Relaxed structures: Cd2STe

One point defect at a time was put into Cd2STe: Cd vacancy (next to 3 S and 1 Te); H interstitial. The perfect cell has 36 atoms. Its lattice was held, and the atoms relaxed.

A neutral Cd vacancy (next to 3 S and 1 Te) in Cd2STe (P3m1), 36-atom cell, relaxed in LDA (VASP):
{"group": "R3m", "cell": {"a": 12.915, "c": 21.252}, "sites": [["Cd", "3a", 0, 0, 0.1201], ["Cd", "3a", 0, 0, 0.4544], ["Cd", "9b", 0.1033, 0.2067, 0.6034], ["Cd", "9b", 0.1088, 0.5544, 0.9358], ["Cd", "9b", 0.1109, 0.5554, 0.5962], ["Cd", "18c", 0.0002, 0.3369, 0.4558], ["S", "9b", 0.108, 0.554, 0.4819], ["S", "9b", 0.1108, 0.2217, 0.4859], ["S", "9b", 0.1109, 0.2219, 0.1519], ["Te", "3a", 0, 0, 0.3223], ["Te", "3a", 0, 0, 0.6735], ["Te", "3a", 0, 0, 0.9876], ["Te", "18c", 0.003, 0.3344, 0.6558]]}

A neutral H interstitial in Cd2STe (P3m1), 36-atom cell, relaxed in LDA (VASP):
37
Lattice="6.4576 3.7283 -7.0841 6.4576 -3.7283 7.0841 0 -7.4566 -7.0841" pbc="T T T"
Te 4.25 -5.017 -11.646
Te 8.579 -4.969 -11.584
Te 6.456 -1.292 -11.584
S 2.177 -6.214 -7.96
S 6.449 -6.205 -7.981
S 10.78 -6.05 -7.988
S 4.321 -2.519 -7.981
S 6.621 1.155 -7.988
S 8.617 -2.496 -7.941
Cd 4.313 -4.981 -7.304
Cd 8.577 -4.955 -7.275
Cd 6.468 -1.301 -7.275
Te 6.469 -8.667 -4.496
Te 4.291 -4.994 -4.513
Te 8.614 -4.99 -4.484
Te 2.199 -1.271 -4.496
Te 6.456 -1.252 -4.484
Te 10.833 -1.216 -4.439
Cd 8.658 -2.472 -3.456
Cd 10.758 -6.273 -3.39
Cd 6.443 -6.186 -3.352
Cd 4.334 -2.534 -3.352
Cd 6.417 1.246 -3.39
Cd 2.159 -6.224 -3.344
S 6.419 -6.222 -0.864
S 8.249 -2.709 -0.935
S 4.291 -2.536 -0.864
H 9.29 -2.108 -0.283
Cd 6.511 -8.666 -0.201
Cd 8.606 -5.197 -0.161
Cd 2.22 -1.235 -0.201
Cd 6.272 -1.155 -0.161
Cd 4.272 -5.004 -0.141
Cd 11.613 -0.766 -0.04
Cd 6.515 -6.272 3.695
Cd 8.554 -2.532 3.729
Cd 4.296 -2.429 3.695
